Tl4In4I3ClBr4 (I4mm)

Tl4In4I3ClBr4 was derived from TlInClBr (P4mm; itself made from TlBr by substitution) by replacing 75% of the Cl by I in an ordered pattern.

How was it computed?
VASP relaxed the cell in PBE, with PBE PAW potentials (Cl, Br, In_d, I, Tl_d), a 450 eV cutoff, Gaussian smearing of 0.02 eV. That geometry also served for the hybrid PBE0@PBE (GPAW). A copy was also relaxed with the machine-learned potential MACE-MPA-0.

Computing times, on virtual CPUs of a shared Intel Xeon (Granite Rapids) server
Method | k-points | One run
PBE (VASP) | 3×3×3 | not given
PBE0@PBE (GPAW) | 2×2×2 | 3.6 min on 4 CPUs
MACE-MPA-0 | n/a | under 1 s on 1 CPU
One run is the wall time to compute the 16-atom cell from scratch, at fixed geometry with those k-points, plus any analysis of its bands, orbitals and charges, which differs between methods.

A machine-learned potential finds that this structure, once disturbed, distorts and gains at least 19 meV per atom. Spin-orbit coupling is left out of the properties listed below, though the crystal holds I and Tl. The formation energy's elemental references include the Br2 molecule and the I2 molecule.

Where are the atoms?
The crystal is tetragonal, I4mm (No. 107), with a = 8.256 Å, c = 16.733 Å. Its sites are I 2a (0, 0, 0.3621), 4b (0, 1/2, 0.3779); Cl 2a (0, 0, 0.8429); Br 2a (0, 0, 0.6109), 4b (0, 1/2, 0.1241), 2a (0, 0, 0.1007); In 8c (0.252, 0.252, 0.0149); Tl 8c (0.259, 0.259, 0.2549).

What is known of its stability?
At 0 K, MACE-MPA-0 finds a vibration that is very soft or unstable.

What does the calculation predict?
Method | Band gap (eV) | Formation energy (eV/atom) | Volume per atom (Å³) | Harmonic-mean electron mass (m_e)
PBE | 1.58 | −0.740 | 35.64 | 0.198
PBE0@PBE | 2.81 | n/a | n/a | n/a
MACE-MPA-0 | n/a | −0.800 | 36.65 | n/a

In PBE the gap is direct in this ordered cell; the valence edge is mainly Br p, In s and I p; the conduction edge is mainly In p and Tl p. Local-orbital LDA in the program CP2K disagrees on the volume per atom, giving 30.21 Å³. RPBE in our DFT code has no result, as it relaxes the crystal to another structure.